Relaxed structures: AuAl2

The amount of Na in AuAl2 was varied, by putting it in place of one Al atom in cells of 48, 24 and 12 atoms. In each cell the atoms and the lattice relaxed.

AuAl2 (Fm-3m), relaxed in PBEsol+D3(BJ) (GPAW):
{"group": "Fm-3m", "cell": {"a": 5.953}, "sites": [["Al", "8c", 0.25, 0.25, 0.25], ["Au", "4a", 0, 0, 0]]}

AuAl2 (Fm-3m), relaxed in HSEsol+SOC (our DFT code):
{"group": "Fm-3m", "cell": {"a": 5.967}, "sites": [["Al", "8c", 0.25, 0.25, 0.25], ["Au", "4a", 0, 0, 0]]}

Na substituting for Al in AuAl2 (Fm-3m), 3.12% Na, relaxed in r2SCAN (our DFT code):
{"group": "I-43m", "cell": {"a": 12.059}, "sites": [["Al", "6b", 0, 0, 0.5], ["Al", "8c", 0.2464, 0.2464, 0.2464], ["Al", "12d", 0, 0.25, 0.5], ["Al", "12e", 0, 0, 0.2521], ["Al", "24g", 0.0005, 0.2495, 0.2495], ["Au", "8c", 0.1306, 0.1306, 0.8694], ["Au", "24g", 0.124, 0.3749, 0.6251], ["Na", "2a", 0, 0, 0]]}

Na substituting for Al in AuAl2 (Fm-3m), 3.12% Na, relaxed in PBEsol (our DFT code):
{"group": "I-43m", "cell": {"a": 12.042}, "sites": [["Al", "6b", 0, 0, 0.5], ["Al", "8c", 0.2462, 0.2462, 0.2462], ["Al", "12d", 0, 0.25, 0.5], ["Al", "12e", 0, 0, 0.2512], ["Al", "24g", 0.0004, 0.2498, 0.2498], ["Au", "8c", 0.1309, 0.1309, 0.8691], ["Au", "24g", 0.124, 0.375, 0.625], ["Na", "2a", 0, 0, 0]]}

Na substituting for Al in AuAl2 (Fm-3m), 3.12% Na, relaxed in r2SCAN+SOC (our DFT code):
{"group": "I-43m", "cell": {"a": 12.025}, "sites": [["Al", "6b", 0, 0, 0.5], ["Al", "8c", 0.2465, 0.2465, 0.2465], ["Al", "12d", 0, 0.25, 0.5], ["Al", "12e", 0, 0, 0.252], ["Al", "24g", 0.0003, 0.2497, 0.2497], ["Au", "8c", 0.1306, 0.1306, 0.8694], ["Au", "24g", 0.1241, 0.3748, 0.6252], ["Na", "2a", 0, 0, 0]]}

Na substituting for Al in AuAl2 (Fm-3m), 3.12% Na, relaxed in HSE06 (our DFT code):
{"group": "I-43m", "cell": {"a": 12.073}, "sites": [["Al", "6b", 0, 0, 0.5], ["Al", "8c", 0.246, 0.246, 0.246], ["Al", "12d", 0, 0.25, 0.5], ["Al", "12e", 0, 0, 0.2524], ["Al", "24g", 0.0007, 0.2494, 0.2494], ["Au", "8c", 0.1307, 0.1307, 0.8693], ["Au", "24g", 0.1238, 0.3747, 0.6253], ["Na", "2a", 0, 0, 0]]}

Na substituting for Al in AuAl2 (Fm-3m), 6.25% Na, relaxed in r2SCAN (our DFT code):
{"group": "F-43m", "cell": {"a": 12.097}, "sites": [["Al", "4b", 0, 0, 0.5], ["Al", "4c", 0.25, 0.25, 0.25], ["Al", "4d", 0.25, 0.25, 0.75], ["Al", "24f", 0, 0, 0.252], ["Al", "24g", 0.002, 0.25, 0.75], ["Au", "16e", 0.1251, 0.1251, 0.6251], ["Au", "16e", 0.1298, 0.1298, 0.1298], ["Na", "4a", 0, 0, 0]]}

Na substituting for Al in AuAl2 (Fm-3m), 6.25% Na, relaxed in PBEsol (our DFT code):
{"group": "F-43m", "cell": {"a": 12.08}, "sites": [["Al", "4b", 0, 0, 0.5], ["Al", "4c", 0.25, 0.25, 0.25], ["Al", "4d", 0.25, 0.25, 0.75], ["Al", "24f", 0, 0, 0.2514], ["Al", "24g", 0.0019, 0.25, 0.75], ["Au", "16e", 0.1251, 0.1251, 0.6251], ["Au", "16e", 0.1298, 0.1298, 0.1298], ["Na", "4a", 0, 0, 0]]}

Na substituting for Al in AuAl2 (Fm-3m), 6.25% Na, relaxed in r2SCAN+SOC (our DFT code):
{"group": "F-43m", "cell": {"a": 12.065}, "sites": [["Al", "4b", 0, 0, 0.5], ["Al", "4c", 0.25, 0.25, 0.25], ["Al", "4d", 0.25, 0.25, 0.75], ["Al", "24f", 0, 0, 0.2521], ["Al", "24g", 0.002, 0.25, 0.75], ["Au", "16e", 0.1251, 0.1251, 0.6251], ["Au", "16e", 0.1299, 0.1299, 0.1299], ["Na", "4a", 0, 0, 0]]}

Na substituting for Al in AuAl2 (Fm-3m), 6.25% Na, relaxed in HSE06 (our DFT code):
{"group": "F-43m", "cell": {"a": 12.114}, "sites": [["Al", "4b", 0, 0, 0.5], ["Al", "4c", 0.25, 0.25, 0.25], ["Al", "4d", 0.25, 0.25, 0.75], ["Al", "24f", 0, 0, 0.2521], ["Al", "24g", 0.0021, 0.25, 0.75], ["Au", "16e", 0.1251, 0.1251, 0.6251], ["Au", "16e", 0.1299, 0.1299, 0.1299], ["Na", "4a", 0, 0, 0]]}

Na substituting for Al in AuAl2 (Fm-3m), 12.5% Na, relaxed in r2SCAN (our DFT code):
{"group": "P-43m", "cell": {"a": 6.086}, "sites": [["Al", "1a", 0, 0, 0], ["Al", "3c", 0, 0.5, 0.5], ["Al", "3d", 0, 0, 0.5], ["Au", "4e", 0.24, 0.24, 0.76], ["Na", "1b", 0.5, 0.5, 0.5]]}

Na substituting for Al in AuAl2 (Fm-3m), 12.5% Na, relaxed in PBEsol (our DFT code):
{"group": "P-43m", "cell": {"a": 6.076}, "sites": [["Al", "1a", 0, 0, 0], ["Al", "3c", 0, 0.5, 0.5], ["Al", "3d", 0, 0, 0.5], ["Au", "4e", 0.24, 0.24, 0.76], ["Na", "1b", 0.5, 0.5, 0.5]]}

Na substituting for Al in AuAl2 (Fm-3m), 12.5% Na, relaxed in PBEsol+D3(BJ) (GPAW):
{"group": "P-43m", "cell": {"a": 6.02}, "sites": [["Al", "1a", 0, 0, 0], ["Al", "3c", 0, 0.5, 0.5], ["Al", "3d", 0, 0, 0.5], ["Au", "4e", 0.241, 0.241, 0.759], ["Na", "1b", 0.5, 0.5, 0.5]]}

Na substituting for Al in AuAl2 (Fm-3m), 12.5% Na, relaxed in r2SCAN+SOC (our DFT code):
{"group": "P-43m", "cell": {"a": 6.071}, "sites": [["Al", "1a", 0, 0, 0], ["Al", "3c", 0, 0.5, 0.5], ["Al", "3d", 0, 0, 0.5], ["Au", "4e", 0.24, 0.24, 0.76], ["Na", "1b", 0.5, 0.5, 0.5]]}

Na substituting for Al in AuAl2 (Fm-3m), 12.5% Na, relaxed in HSEsol+SOC (our DFT code):
{"group": "P-43m", "cell": {"a": 6.043}, "sites": [["Al", "1a", 0, 0, 0], ["Al", "3c", 0, 0.5, 0.5], ["Al", "3d", 0, 0, 0.5], ["Au", "4e", 0.24, 0.24, 0.76], ["Na", "1b", 0.5, 0.5, 0.5]]}

Na substituting for Al in AuAl2 (Fm-3m), 12.5% Na, relaxed in HSE06 (our DFT code):
{"group": "P-43m", "cell": {"a": 6.097}, "sites": [["Al", "1a", 0, 0, 0], ["Al", "3c", 0, 0.5, 0.5], ["Al", "3d", 0, 0, 0.5], ["Au", "4e", 0.2399, 0.2399, 0.7601], ["Na", "1b", 0.5, 0.5, 0.5]]}
